Relaxed structures: Co3Au3Al2

In Co3Au3Al2, every Au atom was replaced by Cu, Ag or Pt. Each began in the structure of Co3Au3Al2, and the atoms and the lattice relaxed within its symmetry.

Co3Pt3Al2 (Fmmm), held on the lattice of Co3Au3Al2, spin-polarized, relaxed in PBEsol:
{"group": "Fmmm", "cell": {"a": 7.48, "b": 7.603, "c": 7.639}, "sites": [["Al", "8d", 0.25, 0, 0.25], ["Co", "4a", 0, 0, 0], ["Co", "8e", 0.25, 0.25, 0], ["Pt", "4b", 0, 0, 0.5], ["Pt", "8c", 0, 0.25, 0.25]]}
